Relaxed structures: SrCa2F6

The amount of In in SrCa2F6 was varied, by putting it in place of one Ca atom in cells of 45 and 18 atoms. In each cell the atoms and the lattice relaxed.

SrCa2F6 (I4/mmm), relaxed in r2SCAN:
{"group": "I4/mmm", "cell": {"a": 3.922, "c": 16.751}, "sites": [["Ca", "4e", 0, 0, 0.3301], ["F", "4d", 0, 0.5, 0.25], ["F", "8g", 0, 0.5, 0.0892], ["Sr", "2a", 0, 0, 0]]}

SrCa2F6 (I4/mmm), relaxed in r2SCAN+D4:
{"group": "I4/mmm", "cell": {"a": 3.915, "c": 16.722}, "sites": [["Ca", "4e", 0, 0, 0.3301], ["F", "4d", 0, 0.5, 0.25], ["F", "8g", 0, 0.5, 0.0893], ["Sr", "2a", 0, 0, 0]]}

In substituting for Ca in SrCa2F6 (I4/mmm), 10% In, spin-polarized, relaxed in r2SCAN:
{"group": "I4", "cell": {"a": 8.796, "c": 16.776}, "sites": [["Ca", "2a", 0, 0, 0.1303], ["Ca", "8c", 0.0982, 0.7007, 0.9697], ["Ca", "8c", 0.1006, 0.699, 0.6306], ["F", "4b", 0, 0.5, 0.0501], ["F", "4b", 0, 0.5, 0.2107], ["F", "4b", 0, 0.5, 0.3892], ["F", "8c", 0.0992, 0.1998, 0.8892], ["F", "8c", 0.0997, 0.2, 0.7109], ["F", "8c", 0.0998, 0.2, 0.2108], ["F", "8c", 0.0998, 0.1996, 0.0501], ["F", "8c", 0.1017, 0.2033, 0.5511], ["F", "8c", 0.1026, 0.2049, 0.3878], ["In", "2a", 0, 0, 0.4703], ["Sr", "2a", 0, 0, 0.7999], ["Sr", "8c", 0.1004, 0.6993, 0.2998]]}

In substituting for Ca in SrCa2F6 (I4/mmm), 10% In, spin-polarized, relaxed in PBE:
{"group": "I4", "cell": {"a": 8.912, "c": 16.98}, "sites": [["Ca", "2a", 0, 0, 0.5304], ["Ca", "8c", 0.0979, 0.7008, 0.3695], ["Ca", "8c", 0.1006, 0.6989, 0.0308], ["F", "4b", 0, 0.5, 0.1111], ["F", "4b", 0, 0.5, 0.2887], ["F", "4b", 0, 0.5, 0.4501], ["F", "8c", 0.0989, 0.1999, 0.2888], ["F", "8c", 0.0994, 0.1997, 0.4501], ["F", "8c", 0.0997, 0.2, 0.1114], ["F", "8c", 0.0998, 0.2001, 0.6111], ["F", "8c", 0.1022, 0.204, 0.9514], ["F", "8c", 0.1028, 0.2052, 0.7872], ["In", "2a", 0, 0, 0.8701], ["Sr", "2a", 0, 0, 0.1999], ["Sr", "8c", 0.1005, 0.6992, 0.6997]]}

In substituting for Ca in SrCa2F6 (I4/mmm), 10% In, spin-polarized, relaxed in r2SCAN+D4:
{"group": "I4", "cell": {"a": 8.779, "c": 16.745}, "sites": [["Ca", "2a", 0, 0, 0.5303], ["Ca", "8c", 0.0981, 0.7007, 0.3697], ["Ca", "8c", 0.1006, 0.699, 0.0306], ["F", "4b", 0, 0.5, 0.1107], ["F", "4b", 0, 0.5, 0.2892], ["F", "4b", 0, 0.5, 0.4501], ["F", "8c", 0.0992, 0.1998, 0.2892], ["F", "8c", 0.0997, 0.2, 0.1109], ["F", "8c", 0.0998, 0.2, 0.6107], ["F", "8c", 0.0998, 0.1996, 0.4501], ["F", "8c", 0.1018, 0.2034, 0.9511], ["F", "8c", 0.1026, 0.2049, 0.7878], ["In", "2a", 0, 0, 0.8703], ["Sr", "2a", 0, 0, 0.1999], ["Sr", "8c", 0.1004, 0.6992, 0.6997]]}

In substituting for Ca in SrCa2F6 (I4/mmm), 25% In, spin-polarized, relaxed in r2SCAN:
{"group": "Amm2", "cell": {"a": 5.586, "b": 5.585, "c": 16.815}, "sites": [["Ca", "2a", 0, 0, 0.669], ["Ca", "2b", 0.5, 0, 0.1689], ["Ca", "2b", 0.5, 0, 0.8304], ["F", "8f", 0.2497, 0.25, 0.0891], ["F", "8f", 0.2536, 0.2464, 0.7487], ["F", "8f", 0.2543, 0.2458, 0.9123], ["In", "2a", 0, 0, 0.33], ["Sr", "2a", 0, 0, 0.0006], ["Sr", "2b", 0.5, 0, 0.5007]]}

In substituting for Ca in SrCa2F6 (I4/mmm), 25% In, spin-polarized, relaxed in PBE:
{"group": "Amm2", "cell": {"a": 5.657, "b": 5.657, "c": 17.03}, "sites": [["Ca", "2a", 0, 0, 0.6688], ["Ca", "2b", 0.5, 0, 0.1687], ["Ca", "2b", 0.5, 0, 0.8306], ["F", "8f", 0.2496, 0.25, 0.0887], ["F", "8f", 0.2541, 0.246, 0.7486], ["F", "8f", 0.2546, 0.2455, 0.9127], ["In", "2a", 0, 0, 0.3303], ["Sr", "2a", 0, 0, 0.0007], ["Sr", "2b", 0.5, 0, 0.5008]]}
